Relaxed structures: Ti2MnFeRh2Al2

One point defect at a time was put into Ti2MnFeRh2Al2: Al vacancy; Fe-on-Mn antisite; Rh vacancy (site 1 of 2). The perfect cell has 32 atoms. Its lattice was held, and the atoms relaxed.

Ti2MnFeRh2Al2 (P-4m2), spin-polarized, relaxed in r2SCAN:
{"group": "P-4m2", "cell": {"a": 4.222, "c": 5.93}, "sites": [["Al", "2g", 0, 0.5, 0.2524], ["Fe", "1c", 0.5, 0.5, 0.5], ["Mn", "1a", 0, 0, 0], ["Rh", "1b", 0.5, 0.5, 0], ["Rh", "1d", 0, 0, 0.5], ["Ti", "2g", 0, 0.5, 0.7493]]}

Ti2MnFeRh2Al2 (P-4m2), spin-polarized, relaxed in r2SCAN+rVV10:
{"group": "P-4m2", "cell": {"a": 4.211, "c": 5.917}, "sites": [["Al", "2g", 0, 0.5, 0.2523], ["Fe", "1c", 0.5, 0.5, 0.5], ["Mn", "1a", 0, 0, 0], ["Rh", "1b", 0.5, 0.5, 0], ["Rh", "1d", 0, 0, 0.5], ["Ti", "2g", 0, 0.5, 0.7493]]}

A neutral Al vacancy in Ti2MnFeRh2Al2 (P-4m2), 32-atom cell, spin-polarized, relaxed in r2SCAN (doubtful):
{"group": "Imm2", "cell": {"a": 8.444, "b": 8.444, "c": 11.859}, "sites": [["Al", "2a", 0, 0, 0.1287], ["Al", "2a", 0, 0, 0.6206], ["Al", "2b", 0, 0.5, 0.6293], ["Al", "8e", 0.2499, 0.2578, 0.8761], ["Fe", "4d", 0, 0.2478, 0.0008], ["Fe", "4d", 0, 0.2522, 0.5011], ["Mn", "4c", 0.229, 0.5, 0.2405], ["Mn", "4c", 0.2495, 0.5, 0.7495], ["Rh", "4c", 0.2488, 0.5, 0.0044], ["Rh", "4c", 0.2491, 0, 0.9973], ["Rh", "4d", 0, 0.2462, 0.7497], ["Rh", "4d", 0, 0.2569, 0.25], ["Ti", "2a", 0, 0, 0.3738], ["Ti", "2a", 0, 0, 0.8786], ["Ti", "2b", 0, 0.5, 0.3859], ["Ti", "2b", 0, 0.5, 0.8796], ["Ti", "8e", 0.2483, 0.2408, 0.1221]]}

A neutral Al vacancy in Ti2MnFeRh2Al2 (P-4m2), 32-atom cell, spin-polarized, relaxed in PBEsol:
{"group": "Imm2", "cell": {"a": 8.379, "b": 8.379, "c": 11.826}, "sites": [["Al", "2a", 0, 0, 0.1281], ["Al", "2a", 0, 0, 0.6219], ["Al", "2b", 0, 0.5, 0.6285], ["Al", "8e", 0.2499, 0.256, 0.8759], ["Fe", "4d", 0, 0.2482, 0.0008], ["Fe", "4d", 0, 0.2519, 0.501], ["Mn", "4c", 0.2284, 0.5, 0.2407], ["Mn", "4c", 0.2497, 0.5, 0.7495], ["Rh", "4c", 0.2476, 0.5, 0.0046], ["Rh", "4c", 0.2487, 0, 0.9977], ["Rh", "4d", 0, 0.2466, 0.7499], ["Rh", "4d", 0, 0.2575, 0.2497], ["Ti", "2a", 0, 0, 0.3741], ["Ti", "2a", 0, 0, 0.8777], ["Ti", "2b", 0, 0.5, 0.3845], ["Ti", "2b", 0, 0.5, 0.8795], ["Ti", "8e", 0.2478, 0.2428, 0.1225]]}

A neutral Al vacancy in Ti2MnFeRh2Al2 (P-4m2), 32-atom cell, spin-polarized, relaxed in r2SCAN+rVV10 (doubtful):
{"group": "Imm2", "cell": {"a": 8.422, "b": 8.422, "c": 11.833}, "sites": [["Al", "2a", 0, 0, 0.1286], ["Al", "2a", 0, 0, 0.6206], ["Al", "2b", 0, 0.5, 0.6292], ["Al", "8e", 0.2499, 0.2577, 0.8762], ["Fe", "4d", 0, 0.2479, 0.0009], ["Fe", "4d", 0, 0.2521, 0.5011], ["Mn", "4c", 0.229, 0.5, 0.2405], ["Mn", "4c", 0.2495, 0.5, 0.7495], ["Rh", "4c", 0.2485, 0.5, 0.0045], ["Rh", "4c", 0.2491, 0, 0.9973], ["Rh", "4d", 0, 0.2462, 0.7497], ["Rh", "4d", 0, 0.257, 0.2499], ["Ti", "2a", 0, 0, 0.3739], ["Ti", "2a", 0, 0, 0.8785], ["Ti", "2b", 0, 0.5, 0.3857], ["Ti", "2b", 0, 0.5, 0.8796], ["Ti", "8e", 0.2482, 0.241, 0.122]]}

A neutral Fe-on-Mn antisite in Ti2MnFeRh2Al2 (P-4m2), 32-atom cell, spin-polarized, relaxed in r2SCAN (doubtful):
{"group": "I-4m2", "cell": {"a": 8.444, "c": 11.859}, "sites": [["Al", "8i", 0, 0.2478, 0.1241], ["Al", "8i", 0, 0.2572, 0.6283], ["Fe", "2a", 0, 0, 0], ["Fe", "8h", 0.2497, 0.2504, 0.25], ["Mn", "2b", 0, 0, 0.5], ["Mn", "4f", 0, 0.5, 0.0007], ["Rh", "2c", 0, 0.5, 0.25], ["Rh", "2d", 0, 0.5, 0.75], ["Rh", "4e", 0, 0, 0.2533], ["Rh", "8g", 0.2474, 0.2474, 0.5], ["Ti", "8i", 0, 0.2506, 0.8761], ["Ti", "8i", 0, 0.2595, 0.3724]]}

A neutral Fe-on-Mn antisite in Ti2MnFeRh2Al2 (P-4m2), 32-atom cell, spin-polarized, relaxed in PBEsol:
{"group": "I-4m2", "cell": {"a": 8.379, "c": 11.826}, "sites": [["Al", "8i", 0, 0.2489, 0.1251], ["Al", "8i", 0, 0.2504, 0.6258], ["Fe", "2a", 0, 0, 0], ["Fe", "8h", 0.2498, 0.2502, 0.75], ["Mn", "2b", 0, 0, 0.5], ["Mn", "4f", 0, 0.5, 0.0002], ["Rh", "2c", 0, 0.5, 0.25], ["Rh", "2d", 0, 0.5, 0.75], ["Rh", "4e", 0, 0, 0.2502], ["Rh", "8g", 0.2498, 0.2498, 0.5], ["Ti", "8i", 0, 0.2495, 0.8754], ["Ti", "8i", 0, 0.2503, 0.3746]]}

A neutral Fe-on-Mn antisite in Ti2MnFeRh2Al2 (P-4m2), 32-atom cell, spin-polarized, relaxed in r2SCAN+rVV10 (doubtful):
{"group": "I-4m2", "cell": {"a": 8.422, "c": 11.833}, "sites": [["Al", "8i", 0, 0.2478, 0.1241], ["Al", "8i", 0, 0.2571, 0.6282], ["Fe", "2a", 0, 0, 0], ["Fe", "8h", 0.2497, 0.2503, 0.25], ["Mn", "2b", 0, 0, 0.5], ["Mn", "4f", 0, 0.5, 0.0007], ["Rh", "2c", 0, 0.5, 0.25], ["Rh", "2d", 0, 0.5, 0.75], ["Rh", "4e", 0, 0, 0.2532], ["Rh", "8g", 0.2475, 0.2475, 0.5], ["Ti", "8i", 0, 0.2505, 0.8761], ["Ti", "8i", 0, 0.2594, 0.3725]]}

A neutral Rh vacancy (site 1 of 2) in Ti2MnFeRh2Al2 (P-4m2), 32-atom cell, spin-polarized, relaxed in r2SCAN (doubtful):
{"group": "I-4m2", "cell": {"a": 8.444, "c": 11.859}, "sites": [["Al", "8i", 0, 0.2468, 0.3753], ["Al", "8i", 0, 0.2529, 0.8696], ["Fe", "2c", 0, 0.5, 0.25], ["Fe", "2d", 0, 0.5, 0.75], ["Fe", "4e", 0, 0, 0.2484], ["Mn", "8g", 0.2445, 0.2445, 0], ["Rh", "2a", 0, 0, 0], ["Rh", "4f", 0, 0.5, 0.5006], ["Rh", "8h", 0.2486, 0.2514, 0.75], ["Ti", "8i", 0, 0.2291, 0.619], ["Ti", "8i", 0, 0.2485, 0.1279]]}

A neutral Rh vacancy (site 1 of 2) in Ti2MnFeRh2Al2 (P-4m2), 32-atom cell, spin-polarized, relaxed in PBEsol:
{"group": "I-4m2", "cell": {"a": 8.379, "c": 11.826}, "sites": [["Al", "8i", 0, 0.246, 0.3763], ["Al", "8i", 0, 0.2537, 0.8723], ["Fe", "2c", 0, 0.5, 0.25], ["Fe", "2d", 0, 0.5, 0.75], ["Fe", "4e", 0, 0, 0.2472], ["Mn", "8g", 0.2466, 0.2466, 0], ["Rh", "2a", 0, 0, 0], ["Rh", "4f", 0, 0.5, 0.5004], ["Rh", "8h", 0.2495, 0.2505, 0.75], ["Ti", "8i", 0, 0.2356, 0.6188], ["Ti", "8i", 0, 0.2503, 0.1259]]}

A neutral Rh vacancy (site 1 of 2) in Ti2MnFeRh2Al2 (P-4m2), 32-atom cell, spin-polarized, relaxed in r2SCAN+rVV10 (doubtful):
{"group": "I-4m2", "cell": {"a": 8.422, "c": 11.833}, "sites": [["Al", "8i", 0, 0.2463, 0.3756], ["Al", "8i", 0, 0.2528, 0.8698], ["Fe", "2c", 0, 0.5, 0.25], ["Fe", "2d", 0, 0.5, 0.75], ["Fe", "4e", 0, 0, 0.2483], ["Mn", "8g", 0.2447, 0.2447, 0], ["Rh", "2a", 0, 0, 0], ["Rh", "4f", 0, 0.5, 0.5006], ["Rh", "8h", 0.2487, 0.2513, 0.75], ["Ti", "8i", 0, 0.2293, 0.6189], ["Ti", "8i", 0, 0.2487, 0.1278]]}
